Relaxed structures: AlN

One point defect at a time was put into AlN: N vacancy; N interstitial; Al interstitial. The perfect cell has 48 atoms. Its lattice was held, and the atoms relaxed.

A neutral N vacancy in AlN (P63mc), 48-atom cell, spin-polarized, relaxed in r2SCAN:
{"group": "R3", "cell": {"a": 10.762, "c": 14.936}, "sites": [["Al", "3a", 0, 0, 0.1689], ["Al", "3a", 0, 0, 0.5029], ["Al", "3a", 0, 0, 0.8403], ["Al", "9b", 0.0004, 0.3328, 0.6673], ["Al", "9b", 0.0005, 0.8327, 0.3348], ["Al", "9b", 0.0006, 0.8398, 0.6644], ["Al", "9b", 0.0007, 0.5001, 0.834], ["Al", "9b", 0.0019, 0.5012, 0.5019], ["Al", "9b", 0.1657, 0.6678, 0.6699], ["Al", "9b", 0.168, 0.3361, 0.4999], ["N", "3a", 0, 0, 0.0416], ["N", "3a", 0, 0, 0.3739], ["N", "9b", 0.0001, 0.4992, 0.7072], ["N", "9b", 0.0004, 0.3335, 0.5403], ["N", "9b", 0.001, 0.8313, 0.5372], ["N", "9b", 0.0047, 0.5024, 0.3746], ["N", "9b", 0.1658, 0.6671, 0.5438], ["N", "9b", 0.1667, 0.6671, 0.8739], ["N", "9b", 0.169, 0.8308, 0.3727]]}

A neutral N interstitial in AlN (P63mc), 48-atom cell, spin-polarized, relaxed in r2SCAN:
49
Lattice="3.1067 -5.381 -4.9785 -6.2135 0 -4.9785 3.1067 5.381 -4.9785" pbc="T T T"
Al -0.007 -1.78 -12.458
Al 1.706 0.738 -12.316
N 0.018 1.451 -12.341
N -0.014 -1.792 -10.555
N -1.638 0.845 -10.45
N 1.661 0.834 -10.449
Al 0.01 1.782 -10.173
Al -1.572 -0.926 -9.923
Al 1.558 -0.942 -9.943
Al 3.161 1.783 -9.919
N -3.132 -3.101 -8.457
N 0.022 1.794 -8.161
N -0.024 -3.611 -8.076
N 1.527 -0.92 -8.068
N 4.639 -0.934 -8.116
N -3.119 1.816 -8.061
N -1.523 4.427 -8.073
N -1.516 -0.852 -8.038
N 3.148 1.781 -8.03
Al -0.012 -1.813 -7.461
Al 3.084 -1.788 -7.542
Al -3.118 -1.572 -7.451
Al -1.521 0.948 -7.522
Al 1.533 0.896 -7.529
Al 0.03 3.535 -7.519
Al 4.532 0.743 -7.333
N 3.103 -1.733 -5.685
N 1.556 -4.5 -5.634
N 0.005 -1.815 -5.566
N -3.111 -1.728 -5.588
N -4.662 0.894 -5.615
N -1.556 0.91 -5.597
N 1.533 0.908 -5.612
N 0.005 3.568 -5.605
N 3.114 3.59 -5.585
Al 3.1 -3.545 -5.252
Al -4.667 -0.887 -4.98
Al -1.543 -0.889 -5.001
Al 1.556 -0.882 -5.024
Al -3.123 1.787 -5.006
Al -0.006 1.789 -5.013
Al 3.072 1.802 -4.974
Al 1.554 4.481 -5.025
N -1.54 -0.911 -3.106
N 1.517 -0.824 -3.119
N -0.022 1.798 -3.103
Al 0.02 -1.789 -2.502
Al -1.561 0.877 -2.546
Al 1.544 0.933 -2.53

A neutral Al interstitial in AlN (P63mc), 48-atom cell, spin-polarized, relaxed in r2SCAN:
49
Lattice="3.1067 -5.381 -4.9785 -6.2135 0 -4.9785 3.1067 5.381 -4.9785" pbc="T T T"
Al 1.527 0.943 -12.373
Al -1.623 0.626 -12.08
N -0.123 1.84 -12.15
N -0.003 -1.792 -10.556
N 1.664 0.893 -10.465
N -1.608 0.783 -10.27
Al 0.018 1.792 -10.07
Al 1.578 -0.902 -10.015
Al -1.588 -1.024 -9.864
Al -3.121 1.769 -9.911
Al -1.58 4.547 -9.874
N -0.041 -3.601 -8.137
N 1.561 -0.911 -8.134
N 4.72 -0.892 -8.148
N 0.058 1.798 -8.08
N -1.536 -0.916 -7.996
N -3.092 1.797 -8.044
N 3.272 1.761 -7.984
N -1.571 4.533 -7.994
Al 3.145 -1.794 -7.686
Al 0.028 -1.813 -7.537
Al -1.498 0.915 -7.523
Al 1.59 0.878 -7.526
Al -3.103 3.579 -7.467
Al 0.023 3.592 -7.527
Al 3.095 3.595 -7.38
Al -2.953 -1.642 -7.106
N 3.199 -1.674 -5.872
N 1.541 -4.595 -5.822
N -0.034 -1.779 -5.676
N -4.619 0.84 -5.723
N -1.54 0.907 -5.596
N 1.576 0.853 -5.596
N 0.033 3.566 -5.601
Al 3.123 -3.556 -5.45
N 3.147 3.56 -5.533
N -3.089 -1.669 -5.306
Al 0.125 -3.58 -5.087
Al 1.603 -1.001 -5.146
Al -3.133 1.778 -5.053
Al 0.027 1.772 -5.066
Al 1.583 4.501 -5.052
Al -1.475 -0.865 -4.954
Al 1.961 -2.935 -3.587
N 0.034 1.744 -3.156
N 1.656 -1.038 -3.081
N -1.476 -0.94 -3.103
Al -1.579 0.864 -2.655
Al 1.603 0.83 -2.598
